Relaxed structures: Sb2S3

Sheets with different numbers of (0001) layers were taken from layered Sb2S3, stacked as in the bulk. Each sheet stands free in vacuum, and its atoms and in-plane lattice relaxed.

A sheet of Sb2S3 (R-3m), 3 layers, relaxed in PBE+D3(BJ) (GPAW):
15
Lattice="3.8693 0 0 -1.9346 3.3509 0 0 0 37.5891" pbc="T T F"
S 0 2.234 6.425
Sb 1.935 1.117 7.869
S 0 0 9.674
Sb 0 2.234 11.472
S 1.935 1.117 12.921
S 0 0 15.549
Sb 0 2.234 16.995
S 1.935 1.117 18.795
Sb 0 0 20.594
S 0 2.234 22.04
S 1.935 1.117 24.668
Sb 0 0 26.117
S 0 2.234 27.915
Sb 1.935 1.117 29.721
S 0 0 31.164
